Relaxed structures: MgCd5S2Se4

In MgCd5S2Se4, one Cd atom in 10 (next to 1 S and 3 Se) was replaced by Zn, Ga or In. All runs used one cell of 24 atoms, in which the atoms and the lattice relaxed.

Zn substituting for Cd (next to 1 S and 3 Se) in MgCd5S2Se4 (R3), 1 in 10, relaxed in r2SCAN:
24
Lattice="-7.3299 0 0 3.6649 6.3479 0 3.6649 2.116 -13.7527" pbc="T T T"
Mg 3.665 6.348 -13.721
Zn 0 4.232 -13.645
S 0 4.232 -11.293
S 3.665 6.348 -11.266
Se -3.665 2.116 -11.166
Cd 1.13 2.114 -10.4
Cd -2.399 4.312 -10.4
Cd 1.269 6.269 -10.4
Se 1.26 2.098 -7.745
Se -2.478 4.207 -7.745
Se 1.218 6.39 -7.745
Mg -3.665 2.116 -6.868
Cd 0 4.232 -6.861
Cd 3.665 6.348 -6.757
S -3.665 2.116 -4.407
Se 0 4.232 -4.224
S 3.665 6.348 -4.202
Cd 1.309 2.06 -3.432
Cd -2.535 4.184 -3.432
Cd 1.226 6.452 -3.432
Se 1.355 2.173 -0.776
Se -2.461 4.088 -0.776
Se 1.106 6.435 -0.776
Cd 3.665 6.348 -0.051

Zn substituting for Cd (next to 1 S and 3 Se) in MgCd5S2Se4 (R3), 1 in 10, relaxed in PBEsol:
24
Lattice="-7.2746 0 0 3.6373 6.3 0 3.6373 2.1 -13.6541" pbc="T T T"
Mg 3.637 6.3 -13.631
Zn 0 4.2 -13.547
S 0 4.2 -11.211
S 3.637 6.3 -11.178
Se -3.637 2.1 -11.074
Cd 1.116 2.1 -10.327
Cd -2.377 4.283 -10.327
Cd 1.261 6.217 -10.327
Se 1.237 2.084 -7.696
Se -2.45 4.187 -7.696
Se 1.214 6.329 -7.696
Mg -3.637 2.1 -6.821
Cd 0 4.2 -6.8
Cd 3.637 6.3 -6.709
S -3.637 2.1 -4.362
Se 0 4.2 -4.184
S 3.637 6.3 -4.179
Cd 1.298 2.039 -3.411
Cd -2.521 4.157 -3.411
Cd 1.223 6.405 -3.411
Se 1.347 2.14 -0.777
Se -2.457 4.063 -0.777
Se 1.11 6.397 -0.777
Cd 3.637 6.3 -0.037

Zn substituting for Cd (next to 1 S and 3 Se) in MgCd5S2Se4 (R3), 1 in 10, relaxed in r2SCAN+D3(BJ)-ATM:
24
Lattice="-7.298 0 0 3.649 6.3203 0 3.649 2.1068 -13.6988" pbc="T T T"
Mg 3.649 6.32 -13.67
Zn 0 4.214 -13.589
S 0 4.214 -11.247
S 3.649 6.32 -11.226
Se -3.649 2.107 -11.123
Cd 1.124 2.104 -10.359
Cd -2.389 4.295 -10.359
Cd 1.265 6.242 -10.359
Se 1.255 2.088 -7.716
Se -2.468 4.189 -7.716
Se 1.213 6.363 -7.716
Mg -3.649 2.107 -6.845
Cd 0 4.214 -6.833
Cd 3.649 6.32 -6.725
S -3.649 2.107 -4.394
Se 0 4.214 -4.206
S 3.649 6.32 -4.181
Cd 1.306 2.052 -3.418
Cd -2.525 4.164 -3.418
Cd 1.219 6.425 -3.418
Se 1.35 2.165 -0.773
Se -2.449 4.068 -0.773
Se 1.099 6.407 -0.773
Cd 3.649 6.32 -0.053

Ga substituting for Cd (next to 1 S and 3 Se) in MgCd5S2Se4 (R3), 1 in 10, relaxed in r2SCAN:
24
Lattice="-7.3792 0 0 3.6896 6.3906 0 3.6896 2.1302 -13.7837" pbc="T T T"
Ga 0 4.26 -13.705
Mg 3.69 6.391 -13.713
S 0 4.26 -11.282
S 3.69 6.391 -11.267
Se -3.69 2.13 -11.183
Cd 1.151 2.115 -10.4
Cd -2.433 4.336 -10.4
Cd 1.282 6.33 -10.4
Se 1.276 2.111 -7.745
Se -2.499 4.23 -7.745
Se 1.223 6.44 -7.745
Mg -3.69 2.13 -6.861
Cd 0 4.26 -6.898
Cd 3.69 6.391 -6.783
S -3.69 2.13 -4.391
Se 0 4.26 -4.252
S 3.69 6.391 -4.22
Cd 1.3 2.077 -3.489
Cd -2.541 4.226 -3.489
Cd 1.241 6.478 -3.489
Se 1.304 2.193 -0.798
Se -2.443 4.165 -0.798
Se 1.139 6.423 -0.798
Cd 3.69 6.391 -0.033

Ga substituting for Cd (next to 1 S and 3 Se) in MgCd5S2Se4 (R3), 1 in 10, relaxed in PBEsol:
24
Lattice="-7.3227 0 0 3.6613 6.3416 0 3.6613 2.1139 -13.6895" pbc="T T T"
Ga 0 4.228 -13.61
Mg 3.661 6.342 -13.623
S 0 4.228 -11.194
S 3.661 6.342 -11.178
Se -3.661 2.114 -11.093
Cd 1.137 2.1 -10.33
Cd -2.411 4.307 -10.33
Cd 1.274 6.277 -10.33
Se 1.252 2.096 -7.697
Se -2.472 4.209 -7.697
Se 1.22 6.378 -7.697
Mg -3.661 2.114 -6.814
Cd 0 4.228 -6.845
Cd 3.661 6.342 -6.736
S -3.661 2.114 -4.348
Se 0 4.228 -4.22
S 3.661 6.342 -4.199
Cd 1.288 2.056 -3.47
Cd -2.525 4.198 -3.47
Cd 1.236 6.429 -3.47
Se 1.294 2.161 -0.804
Se -2.437 4.14 -0.804
Se 1.143 6.382 -0.804
Cd 3.661 6.342 -0.015

Ga substituting for Cd (next to 1 S and 3 Se) in MgCd5S2Se4 (R3), 1 in 10, relaxed in r2SCAN+D3(BJ)-ATM:
24
Lattice="-7.3485 0 0 3.6742 6.364 0 3.6742 2.1213 -13.7228" pbc="T T T"
Mg 3.674 6.364 -13.656
Ga 0 4.243 -13.642
S 0 4.243 -11.23
S 3.674 6.364 -11.219
Se -3.674 2.121 -11.135
Cd 1.146 2.106 -10.355
Cd -2.424 4.319 -10.355
Cd 1.278 6.303 -10.355
Se 1.271 2.1 -7.711
Se -2.491 4.213 -7.711
Se 1.22 6.415 -7.711
Cd 0 4.243 -6.87
Mg -3.674 2.121 -6.833
Cd 3.674 6.364 -6.747
S -3.674 2.121 -4.375
Se 0 4.243 -4.234
S 3.674 6.364 -4.195
Cd 1.296 2.069 -3.473
Cd -2.53 4.207 -3.473
Cd 1.234 6.452 -3.473
Se 1.301 2.186 -0.794
Se -2.432 4.145 -0.794
Se 1.131 6.398 -0.794
Cd 3.674 6.364 -0.038

In substituting for Cd (next to 1 S and 3 Se) in MgCd5S2Se4 (R3), 1 in 10, spin-polarized, relaxed in r2SCAN:
24
Lattice="-7.3897 0 0 3.6949 6.3997 0 3.6949 2.1332 -14.0007" pbc="T T T"
Mg 3.695 6.4 -13.93
In 0 4.266 -13.828
S 3.695 6.4 -11.455
Se -3.695 2.133 -11.391
S 0 4.266 -11.165
Cd 1.181 2.079 -10.499
Cd -2.485 4.338 -10.499
Cd 1.304 6.383 -10.499
Se 1.3 2.091 -7.844
Se -2.534 4.228 -7.844
Se 1.234 6.48 -7.844
Cd 0 4.266 -7.092
Mg -3.695 2.133 -6.911
Cd 3.695 6.4 -6.878
S -3.695 2.133 -4.441
Se 0 4.266 -4.432
S 3.695 6.4 -4.328
Cd 1.274 2.095 -3.591
Cd -2.517 4.249 -3.591
Cd 1.244 6.455 -3.591
Se 1.186 2.2 -0.914
Se -2.383 4.273 -0.914
Se 1.197 6.327 -0.914
Cd 3.695 6.4 -0.039

In substituting for Cd (next to 1 S and 3 Se) in MgCd5S2Se4 (R3), 1 in 10, spin-polarized, relaxed in PBEsol:
24
Lattice="-7.3482 0 0 3.6741 6.3637 0 3.6741 2.1212 -13.8494" pbc="T T T"
Mg 3.674 6.364 -13.752
In 0 4.242 -13.728
S 3.674 6.364 -11.296
Se -3.674 2.121 -11.237
S 0 4.242 -11.13
Cd 1.164 2.081 -10.401
Cd -2.454 4.315 -10.401
Cd 1.29 6.331 -10.401
Se 1.274 2.091 -7.767
Se -2.5 4.215 -7.767
Se 1.227 6.421 -7.767
Cd 0 4.242 -6.982
Mg -3.674 2.121 -6.848
Cd 3.674 6.364 -6.818
S -3.674 2.121 -4.377
Se 0 4.242 -4.348
S 3.674 6.364 -4.284
Cd 1.27 2.073 -3.559
Cd -2.514 4.227 -3.559
Cd 1.244 6.427 -3.559
Se 1.184 2.176 -0.89
Se -2.382 4.25 -0.89
Se 1.198 6.301 -0.89
Cd 3.674 6.364 -0.006

In substituting for Cd (next to 1 S and 3 Se) in MgCd5S2Se4 (R3), 1 in 10, spin-polarized, relaxed in r2SCAN+D3(BJ)-ATM:
24
Lattice="-7.3561 0 0 3.6781 6.3706 0 3.6781 2.1235 -13.9505" pbc="T T T"
Mg 3.678 6.371 -13.883
In 0 4.247 -13.763
Se -3.678 2.124 -11.357
S 3.678 6.371 -11.419
S 0 4.247 -11.11
Cd 1.178 2.064 -10.461
Cd -2.479 4.318 -10.461
Cd 1.301 6.359 -10.461
Se 1.297 2.077 -7.817
Se -2.527 4.209 -7.817
Se 1.231 6.455 -7.817
Cd 0 4.247 -7.076
Mg -3.678 2.124 -6.886
Cd 3.678 6.371 -6.844
S -3.678 2.124 -4.428
Se 0 4.247 -4.424
S 3.678 6.371 -4.305
Cd 1.269 2.089 -3.578
Cd -2.504 4.227 -3.578
Cd 1.235 6.426 -3.578
Se 1.189 2.193 -0.912
Se -2.374 4.245 -0.912
Se 1.185 6.304 -0.912
Cd 3.678 6.371 -0.047
